Relaxed structures from a DFT study of interstitial N in BAs (F-43m)

They can include metastable forms, forms that only their symmetry keeps from distorting, and reference structures, such as a clean host or a free molecule. Many lattices were held, and may come from another functional.

A supercell with the defect (32 As, 32 B and 1 N atoms, charge -1), relaxed in r2SCAN:
65
Lattice="0 9.573 0 -9.573 0 0 0 0 9.573" pbc="T T T"
B -2.366 2.397 0.014
B -9.566 4.776 0.001
B -4.783 4.814 0.014
B -2.403 7.186 0.002
B -4.648 0.068 0.106
B -7.111 2.532 0.107
As -8.338 1.189 1.144
As -5.991 8.415 1.144
As -1.175 3.587 1.205
As -8.371 5.983 1.202
As -3.593 6.004 1.206
As -1.197 8.382 1.202
As -3.501 1.218 1.287
As -5.962 3.68 1.288
B -7.175 0.004 2.375
B -9.549 2.365 2.379
B -4.765 2.415 2.431
B -7.183 4.823 2.439
B -2.391 4.789 2.394
B -4.814 7.204 2.379
B -0.003 7.177 2.388
B -2.357 9.57 2.438
As -5.983 1.196 3.586
As -1.18 1.186 3.598
As -8.372 3.577 3.587
As -3.576 3.603 3.621
As -5.994 6 3.599
As -1.2 5.98 3.592
As -8.377 8.376 3.573
As -3.602 8.381 3.587
B -7.188 2.378 4.786
B -2.382 2.382 4.8
B -4.797 4.797 4.8
B -0.007 4.76 4.78
B -7.192 7.161 4.765
B -2.419 7.172 4.779
B -4.802 9.565 4.786
B -0.019 9.56 4.764
As -8.408 1.163 5.941
As -6.016 8.345 5.943
As -3.597 1.189 5.987
As -5.99 3.582 5.987
As -1.191 3.576 6.004
As -8.399 5.959 5.97
As -3.604 5.988 6.004
As -1.221 8.353 5.969
B -7.394 9.36 7.112
B -9.549 2.372 7.185
B -4.746 2.434 7.177
B -7.182 4.787 7.175
B -2.414 4.766 7.19
B -0.123 7.056 7.155
B -4.807 7.203 7.185
B -2.392 9.57 7.175
N -6.932 0.257 8.329
As -8.543 8.21 8.322
As -1.188 1.186 8.374
As -8.344 3.584 8.387
As -3.575 3.604 8.393
As -1.251 5.929 8.385
As -5.993 5.992 8.374
As -3.595 8.408 8.387
As -5.729 1.451 8.649
B -7.215 7.176 9.541
B -0.004 9.537 9.541

A supercell with the defect (108 As, 108 B and 1 N atoms, charge -1), relaxed in r2SCAN:
217
Lattice="0 14.3596 0 -14.3596 0 0 0 0 14.3596" pbc="T T T"
B -4.781 0.002 0.002
B -7.146 2.414 0.023
B -9.552 4.821 0.023
B -4.771 4.795 0.003
B -11.965 7.185 0.002
B -7.172 7.195 0.003
B -2.391 7.176 0
B -4.791 9.575 0
B -9.429 0.075 0.11
B -11.891 2.538 0.111
As -13.12 1.193 1.142
As -10.774 13.206 1.142
As -3.581 1.197 1.197
As -5.958 3.606 1.21
As -1.181 3.582 1.192
As -13.156 5.988 1.205
As -8.36 6.008 1.21
As -3.58 5.984 1.201
As -10.769 8.385 1.197
As -5.982 8.386 1.201
As -1.198 8.371 1.199
As -13.165 10.769 1.188
As -8.385 10.785 1.192
As -3.595 10.768 1.199
As -5.978 13.17 1.205
As -1.198 13.161 1.188
As -8.277 1.227 1.295
As -10.739 3.689 1.295
B -11.954 0.012 2.374
B -14.332 2.377 2.368
B -9.543 2.423 2.435
B -4.769 2.397 2.402
B -7.168 4.799 2.403
B -2.38 4.783 2.391
B -9.569 7.198 2.402
B -4.781 7.185 2.394
B 0.001 7.181 2.395
B -11.97 9.577 2.391
B -7.183 9.586 2.391
B -2.393 9.574 2.391
B -9.589 11.994 2.368
B -4.786 11.968 2.395
B 0.001 11.968 2.385
B -2.389 14.356 2.391
B -7.123 0.01 2.451
B -11.956 4.844 2.451
As -10.763 1.203 3.587
As -5.948 1.203 3.624
As -1.183 1.197 3.578
As -13.156 3.59 3.588
As -8.357 3.61 3.621
As -3.576 3.592 3.594
As -10.763 6.019 3.624
As -5.975 5.992 3.598
As -1.191 5.98 3.591
As -13.161 8.379 3.59
As -8.374 8.391 3.594
As -3.588 8.379 3.591
As -10.77 10.783 3.578
As -5.987 10.776 3.591
As -1.195 10.771 3.584
As -13.155 13.171 3.573
As -8.376 13.17 3.588
As -3.587 13.165 3.59
B -14.355 -0.001 4.777
B -9.57 0.006 4.786
B -4.77 0.001 4.801
B -11.961 2.396 4.786
B -7.163 2.401 4.805
B -2.381 2.39 4.783
B -14.355 4.781 4.786
B -9.566 4.803 4.805
B -4.778 4.788 4.79
B -11.965 7.197 4.801
B -7.178 7.188 4.79
B -2.391 7.178 4.785
B -9.576 9.585 4.783
B -4.789 9.575 4.785
B -0.002 9.573 4.781
B -11.968 11.971 4.777
B -7.185 11.971 4.786
B -2.394 11.965 4.781
As -13.162 1.195 5.979
As -8.374 1.199 5.987
As -3.583 1.196 5.983
As -10.767 3.593 5.987
As -5.973 3.595 5.997
As -1.191 3.586 5.984
As -13.161 5.981 5.981
As -8.371 5.993 5.997
As -3.586 5.983 5.987
As -10.771 8.383 5.983
As -5.984 8.381 5.987
As -1.197 8.373 5.98
As -13.165 10.768 5.973
As -8.38 10.775 5.984
As -3.593 10.77 5.98
As -10.771 13.164 5.979
As -5.986 13.165 5.981
As -1.199 13.161 5.973
B -7.18 0 7.18
B -9.574 2.392 7.183
B -4.778 2.393 7.185
B 0.001 2.387 7.18
B -11.967 4.787 7.18
B -7.177 4.79 7.189
B -2.39 4.781 7.181
B -9.574 7.188 7.185
B -4.788 7.179 7.181
B -0.002 7.17 7.174
B -11.97 9.563 7.166
B -7.185 9.576 7.181
B -2.399 9.568 7.173
B -9.579 11.967 7.18
B -4.796 11.964 7.174
B -0.007 11.959 7.165
B -11.971 14.355 7.176
B -2.403 14.356 7.166
As -10.774 1.192 8.376
As -5.984 1.197 8.377
As -1.217 1.183 8.357
As -13.157 3.585 8.379
As -8.378 3.588 8.382
As -3.584 3.587 8.383
As -10.769 5.983 8.377
As -5.983 5.984 8.383
As -1.196 5.974 8.377
As -13.168 8.364 8.365
As -8.379 8.382 8.383
As -3.594 8.373 8.376
As -10.783 10.749 8.357
As -5.992 10.771 8.377
As -1.205 10.762 8.367
As -13.176 13.149 8.36
As -8.382 13.169 8.379
As -3.602 13.158 8.365
B -11.983 11.923 9.53
B -0.043 14.343 9.53
B -4.788 -0.001 9.569
B -11.975 2.377 9.574
B -7.183 2.39 9.577
B -2.387 2.388 9.576
B -14.355 4.78 9.575
B -9.577 4.783 9.577
B -4.785 4.783 9.576
B -11.967 7.178 9.569
B -7.183 7.181 9.576
B -2.398 7.168 9.569
B -0.012 9.549 9.556
B -9.579 9.58 9.576
B -4.798 9.568 9.569
B -7.186 11.971 9.575
B -2.418 11.954 9.556
B -9.589 14.351 9.574
As -13.212 1.156 10.711
As -13.193 10.738 10.75
As -10.81 13.114 10.712
As -1.228 13.133 10.75
As -8.384 1.196 10.778
As -3.59 1.192 10.768
As -10.77 3.583 10.778
As -5.982 3.589 10.775
As -1.182 3.58 10.78
As -13.159 5.98 10.77
As -8.377 5.984 10.775
As -3.591 5.976 10.773
As -10.774 8.376 10.768
As -5.99 8.375 10.773
As -1.209 8.36 10.766
As -8.386 10.785 10.78
As -3.606 10.757 10.766
As -5.986 13.167 10.77
B -0.129 11.837 11.935
B -12.182 14.145 11.878
B -7.176 0.009 11.969
B -14.335 2.371 11.964
B -4.781 2.394 11.968
B -9.507 2.459 11.972
B -11.957 4.791 11.969
B -7.155 4.812 11.974
B -2.386 4.782 11.966
B -9.572 7.185 11.968
B -4.793 7.173 11.967
B -0.001 7.174 11.964
B -2.44 9.527 11.962
B -11.976 9.57 11.957
B -7.184 9.58 11.966
B -9.595 11.991 11.964
B -4.792 11.966 11.964
B -2.396 14.35 11.957
N -11.693 0.276 13.076
As -13.329 12.997 13.099
As -5.977 1.203 13.17
As -1.189 1.182 13.152
As -13.125 3.582 13.17
As -8.329 3.637 13.181
As -3.582 3.588 13.165
As -10.764 5.989 13.17
As -5.973 5.994 13.169
As -1.19 5.977 13.165
As -13.167 8.374 13.161
As -8.378 8.385 13.165
As -3.612 8.354 13.164
As -1.267 10.699 13.156
As -10.785 10.778 13.152
As -5.989 10.777 13.165
As -8.384 13.201 13.17
As -3.592 13.159 13.161
As -10.502 1.465 13.437
B -12.001 11.965 14.32
B -0.001 14.325 14.32
B -2.381 2.387 14.353
B -14.342 4.779 14.356
B -9.579 9.586 14.353
B -0.013 9.563 14.356
B -7.187 11.983 14.356
B -2.404 11.954 14.356

A supercell with the defect (32 As, 32 B and 1 N atoms, charge -1), relaxed in HSE06 with r2SCAN's correction to the forces for the k-mesh:
65
Lattice="0 9.5368 0 -9.5368 0 0 0 0 9.5368" pbc="T T T"
B -2.355 2.4 0.014
B -9.53 4.772 -0.001
B -4.765 4.804 0.005
B -4.612 0.081 0.127
B -7.095 2.511 0.077
As -8.304 1.185 1.137
As -5.961 8.388 1.14
As -1.169 3.581 1.2
As -8.336 5.965 1.195
As -3.579 5.987 1.198
As -1.188 8.355 1.192
As -3.47 1.222 1.298
As -5.94 3.654 1.26
B -7.142 0.009 2.363
B -2.329 0 2.436
B -9.508 2.362 2.365
B -4.743 2.413 2.416
B -7.152 4.796 2.413
B -2.38 4.779 2.381
B -4.791 7.182 2.367
B 0 7.157 2.374
As -5.959 1.198 3.571
As -1.16 1.185 3.595
As -8.338 3.565 3.572
As -3.562 3.596 3.605
As -5.966 5.967 3.57
As -1.195 5.964 3.577
As -8.343 8.347 3.557
As -3.583 8.353 3.572
B -7.165 7.121 4.721
B -7.154 2.376 4.77
B -2.371 2.379 4.777
B -0.006 4.749 4.756
B -4.773 4.787 4.779
B -2.405 7.154 4.76
B -9.535 9.53 4.764
B -4.78 9.535 4.759
As -8.361 1.174 5.948
As -8.368 5.942 5.943
As -6.001 8.303 5.885
As -3.585 1.189 5.963
As -5.964 3.577 5.964
As -1.192 3.571 5.977
As -3.592 5.977 5.982
As -1.214 8.33 5.95
B -2.383 0.006 7.147
B -4.726 2.433 7.148
B -7.153 4.78 7.142
B -0.12 7.042 7.125
B -4.796 7.193 7.15
B -7.344 9.312 7.071
B -9.52 2.383 7.157
B -2.405 4.759 7.158
N -6.715 0.091 8.269
As -1.188 1.194 8.343
As -5.973 5.981 8.338
As -8.508 8.198 8.287
As -8.322 3.586 8.351
As -3.562 3.599 8.36
As -1.247 5.916 8.352
As -3.59 8.389 8.356
As -5.699 1.434 8.613
B -7.184 7.162 9.504
B -2.394 7.17 9.53
B 0 9.516 9.497

A supercell with the defect (32 As, 32 B and 1 N atoms, charge -1), relaxed in PBEsol with r2SCAN's correction to the forces for the k-mesh:
65
Lattice="0 9.5552 0 -9.5552 0 0 0 0 9.5552" pbc="T T T"
B -2.352 2.39 0.004
B -4.761 4.804 0.013
B -2.384 7.172 0
B -4.649 0.053 0.075
B -7.087 2.545 0.127
As -8.317 1.192 1.14
As -5.981 8.4 1.136
As -1.167 3.578 1.2
As -8.35 5.975 1.195
As -3.578 5.994 1.202
As -1.19 8.369 1.198
As -3.504 1.214 1.263
As -5.941 3.69 1.304
B -7.157 0.011 2.367
B -2.361 0 2.419
B -9.524 2.365 2.372
B -4.748 2.413 2.421
B -7.166 4.835 2.444
B -2.377 4.781 2.384
B -9.55 7.166 2.379
B -4.799 7.195 2.367
As -5.966 1.194 3.576
As -1.186 1.189 3.578
As -8.352 3.575 3.578
As -3.562 3.597 3.611
As -5.978 6.007 3.603
As -1.19 5.968 3.583
As -8.356 8.363 3.564
As -3.595 8.366 3.577
B -0.029 9.541 4.731
B -7.166 2.377 4.767
B -2.368 2.384 4.788
B -9.553 4.756 4.769
B -4.782 4.791 4.785
B -7.172 7.172 4.777
B -2.409 7.159 4.763
B -4.785 9.553 4.778
As -8.397 1.153 5.899
As -3.579 1.189 5.972
As -5.975 3.575 5.971
As -1.175 3.566 5.994
As -8.374 5.949 5.96
As -3.587 5.971 5.988
As -5.988 8.349 5.966
As -1.212 8.337 5.952
B -0.114 7.041 7.133
B -7.39 9.366 7.094
B -9.512 2.359 7.165
B -4.726 2.431 7.153
B -7.159 4.778 7.16
B -2.397 4.755 7.17
B -4.776 7.182 7.172
B -2.376 9.553 7.155
N -7.088 0.438 8.307
As -8.513 8.188 8.307
As -1.173 1.179 8.354
As -8.315 3.568 8.371
As -3.56 3.595 8.375
As -1.239 5.914 8.37
As -5.97 5.975 8.358
As -3.571 8.381 8.366
As -5.718 1.465 8.633
B -9.536 4.766 9.549
B -7.187 7.164 9.516
B -9.546 9.522 9.523
